Relaxed structures: TiSnS4

Sheets with different numbers of (100) layers were taken from layered TiSnS4, stacked as in the bulk. Indices refer to the conventional cell of the ordered crystal (P2/m). On the hexagonal axes of the simpler crystal in which Ti and Sn aren't told apart, (100) is of the type {0001}. Each sheet stands free in vacuum, and its atoms and in-plane lattice relaxed.

A sheet of TiSnS4 (P2/m), 1 layer, relaxed in PBE+D3(BJ) (VASP):
6
Lattice="3.5161 0 0 0 6.2205 0 0 0 15.8936" pbc="T T F"
S 0 2.01 6.485
S 1.758 5.296 6.525
Ti 0 0 7.947
Sn 1.758 3.11 7.947
S 1.758 0.924 9.368
S 0 4.21 9.408

A sheet of TiSnS4 (P2/m), 2 layers, relaxed in PBE+D3(BJ) (VASP):
12
Lattice="3.5122 0 0 0 6.2254 0 0 0 21.4627" pbc="T T F"
S 0 1.983 6.435
S 1.756 5.334 6.481
Sn 1.756 3.148 7.823
Ti 0 6.212 7.976
S 1.756 0.955 9.324
S 0 4.196 9.348
S 0 1.911 12.115
S 1.756 5.151 12.139
Ti 0 6.121 13.487
Sn 1.756 2.959 13.64
S 1.756 0.773 14.981
S 0 4.124 15.028

A sheet of TiSnS4 (P2/m), 3 layers, relaxed in PBE+D3(BJ) (VASP):
18
Lattice="3.5133 0 0 0 6.2302 0 0 0 27.0318" pbc="T T F"
S 0 1.965 6.412
S 1.757 5.31 6.456
Sn 1.757 3.124 7.806
Ti 0 6.192 7.944
S 1.757 0.931 9.294
S 0 4.18 9.325
S 0 1.882 12.064
S 1.757 5.183 12.1
Sn 1.757 2.997 13.516
Ti 0 6.112 13.516
S 1.757 0.81 14.932
S 0 4.111 14.968
S 0 1.813 17.707
S 1.757 5.062 17.737
Ti 0 6.032 19.088
Sn 1.757 2.869 19.226
S 1.757 0.683 20.575
S 0 4.029 20.62
